Relaxed structures: MoSSe

One point defect at a time was put into MoSSe: Se vacancy; Se-on-Mo antisite (next to 6 S). The perfect cell has 24 atoms. Its lattice was held, and the atoms relaxed.

A neutral Se-on-Mo antisite (next to 6 S) in MoSSe (P-6m2), 24-atom cell, relaxed in PBE+D3(BJ) (GPAW):
{"group": "Amm2", "cell": {"a": 12.386, "b": 6.418, "c": 11.117}, "sites": [["Mo", "2a", 0, 0, 0.8356], ["Mo", "2b", 0.5, 0, 0.0008], ["Mo", "2b", 0.5, 0, 0.5008], ["Mo", "4d", 0, 0.2412, 0.5856], ["Mo", "4e", 0.5, 0.2498, 0.2505], ["S", "4c", 0.1238, 0, 0.0015], ["S", "4c", 0.1239, 0, 0.5046], ["S", "8f", 0.1294, 0.2326, 0.75], ["Se", "2a", 0, 0, 0.2817], ["Se", "4c", 0.3628, 0, 0.3341], ["Se", "4c", 0.363, 0, 0.8338], ["Se", "8f", 0.3626, 0.25, 0.5839]]}
